Relaxed structures: VRhCoIr

Biaxial strain was applied to VRhCoIr in the (001) plane. Positive strain is tensile. Indices refer to the conventional cell of the ordered crystal (Pmmm). On the tetragonal axes of the simpler crystal in which V and Co aren't told apart, (001) is of the type {100}. The atoms and the rest of the lattice relaxed, so that the only stress is the imposed one.

VRhCoIr (Pmmm), relaxed in r2SCAN (VASP):
{"group": "Pmmm", "cell": {"a": 3.606, "b": 3.742, "c": 3.766}, "sites": [["Co", "1g", 0, 0.5, 0.5], ["Ir", "1f", 0.5, 0.5, 0], ["Rh", "1d", 0.5, 0, 0.5], ["V", "1a", 0, 0, 0]]}

VRhCoIr (Pmmm), relaxed in PBEsol (GPAW):
{"group": "Pmmm", "cell": {"a": 3.61, "b": 3.722, "c": 3.74}, "sites": [["Co", "1g", 0, 0.5, 0.5], ["Ir", "1f", 0.5, 0.5, 0], ["Rh", "1d", 0.5, 0, 0.5], ["V", "1a", 0, 0, 0]]}

VRhCoIr (Pmmm), -1.6% biaxial strain in the (001) plane, relaxed in r2SCAN (VASP):
{"group": "Pmmm", "cell": {"a": 3.549, "b": 3.682, "c": 3.816}, "sites": [["Co", "1g", 0, 0.5, 0.5], ["Ir", "1f", 0.5, 0.5, 0], ["Rh", "1d", 0.5, 0, 0.5], ["V", "1a", 0, 0, 0]]}

VRhCoIr (Pmmm), -1.6% biaxial strain in the (001) plane, relaxed in PBEsol (GPAW):
{"group": "Pmmm", "cell": {"a": 3.552, "b": 3.663, "c": 3.789}, "sites": [["Co", "1g", 0, 0.5, 0.5], ["Ir", "1f", 0.5, 0.5, 0], ["Rh", "1d", 0.5, 0, 0.5], ["V", "1a", 0, 0, 0]]}

VRhCoIr (Pmmm), -0.8% biaxial strain in the (001) plane, relaxed in r2SCAN (VASP):
{"group": "Pmmm", "cell": {"a": 3.578, "b": 3.712, "c": 3.791}, "sites": [["Co", "1g", 0, 0.5, 0.5], ["Ir", "1f", 0.5, 0.5, 0], ["Rh", "1d", 0.5, 0, 0.5], ["V", "1a", 0, 0, 0]]}

VRhCoIr (Pmmm), -0.8% biaxial strain in the (001) plane, relaxed in PBEsol (GPAW):
{"group": "Pmmm", "cell": {"a": 3.581, "b": 3.693, "c": 3.765}, "sites": [["Co", "1g", 0, 0.5, 0.5], ["Ir", "1f", 0.5, 0.5, 0], ["Rh", "1d", 0.5, 0, 0.5], ["V", "1a", 0, 0, 0]]}

VRhCoIr (Pmmm), +0.8% biaxial strain in the (001) plane, relaxed in r2SCAN (VASP):
{"group": "Pmmm", "cell": {"a": 3.635, "b": 3.741, "c": 3.772}, "sites": [["Co", "1g", 0, 0.5, 0.5], ["Ir", "1d", 0.5, 0, 0.5], ["Rh", "1f", 0.5, 0.5, 0], ["V", "1a", 0, 0, 0]]}

VRhCoIr (Pmmm), +0.8% biaxial strain in the (001) plane, relaxed in PBEsol (GPAW):
{"group": "Pmmm", "cell": {"a": 3.639, "b": 3.716, "c": 3.752}, "sites": [["Co", "1g", 0, 0.5, 0.5], ["Ir", "1d", 0.5, 0, 0.5], ["Rh", "1f", 0.5, 0.5, 0], ["V", "1a", 0, 0, 0]]}

VRhCoIr (Pmmm), +1.6% biaxial strain in the (001) plane, relaxed in r2SCAN (VASP):
{"group": "Pmmm", "cell": {"a": 3.664, "b": 3.717, "c": 3.802}, "sites": [["Co", "1g", 0, 0.5, 0.5], ["Ir", "1d", 0.5, 0, 0.5], ["Rh", "1f", 0.5, 0.5, 0], ["V", "1a", 0, 0, 0]]}

VRhCoIr (Pmmm), +1.6% biaxial strain in the (001) plane, relaxed in PBEsol (GPAW):
{"group": "Pmmm", "cell": {"a": 3.668, "b": 3.692, "c": 3.782}, "sites": [["Co", "1g", 0, 0.5, 0.5], ["Ir", "1d", 0.5, 0, 0.5], ["Rh", "1f", 0.5, 0.5, 0], ["V", "1a", 0, 0, 0]]}

VRhCoIr (Pmmm), +1.6% biaxial strain in the (001) plane, other dimensions held, relaxed in r2SCAN (VASP):
{"group": "Pmmm", "cell": {"a": 3.664, "b": 3.766, "c": 3.802}, "sites": [["Co", "1g", 0, 0.5, 0.5], ["Ir", "1d", 0.5, 0, 0.5], ["Rh", "1f", 0.5, 0.5, 0], ["V", "1a", 0, 0, 0]]}

VRhCoIr (Pmmm), +1.6% biaxial strain in the (001) plane, other dimensions held, relaxed in PBEsol (GPAW):
{"group": "Pmmm", "cell": {"a": 3.668, "b": 3.741, "c": 3.782}, "sites": [["Co", "1g", 0, 0.5, 0.5], ["Ir", "1d", 0.5, 0, 0.5], ["Rh", "1f", 0.5, 0.5, 0], ["V", "1a", 0, 0, 0]]}
